Crystal record: Sr2Cu3InO7 (Pmmm)

This crystal was derived from Ba2Cu3InO7 (Pmmm; itself made from YBa2Cu3O7 by substitution) by replacing Ba by Sr.

How was it computed?
PBE: plane-wave DFT, gave the structure
MACE-MPA-0: machine-learned potential, relaxed for itself

Computing times, on virtual CPUs of a shared Intel Xeon (Granite Rapids) server
Method | k-points | One run
PBE | 8×8×3 | 38 s on 1 CPU
r2SCAN | 8×8×3 | 68 s on 1 CPU
MACE-MPA-0 | n/a | under 1 s on 1 CPU
One run is the wall time to compute the 13-atom cell from scratch, at fixed geometry with those k-points, plus any analysis of its bands, orbitals and charges, which differs between methods.

The density of states is a broadened average over interpolated bands, and can be 20% or more from the value at the Fermi level itself.

Where are the atoms?
The crystal is orthorhombic (Pmmm). Its primitive cell in POSCAR format:
Sr2Cu3InO7
1.0
0 3.6656 0
0 0 3.8869
11.5494 0 0
O Cu In Sr
7 3 1 2
Direct
0 0.5 0
0.5 0 0.6162
0.5 0 0.3838
0 0.5 0.6243
0 0.5 0.3757
0 0 0.8373
0 0 0.1627
0 0 0.6509
0 0 0.3491
0 0 0
0.5 0.5 0.5
0.5 0.5 0.823
0.5 0.5 0.177

What does the calculation predict?
Property | PBE | MACE-MPA-0
Formation energy (eV/atom) | −1.402 | −1.567
Volume per atom (Å³) | 12.66 | 12.62
Bulk modulus (GPa) | n/a | 123
Density of states within 0.4 eV of E_F (states/eV per atom) | 0.26 | n/a

It has no band gap in PBE, and the states at the Fermi level are mainly Cu d and O p.

What is known of its stability?
At 0 K, MACE-MPA-0 finds it unstable, with imaginary vibration at the zone centre (down to 57i cm⁻¹).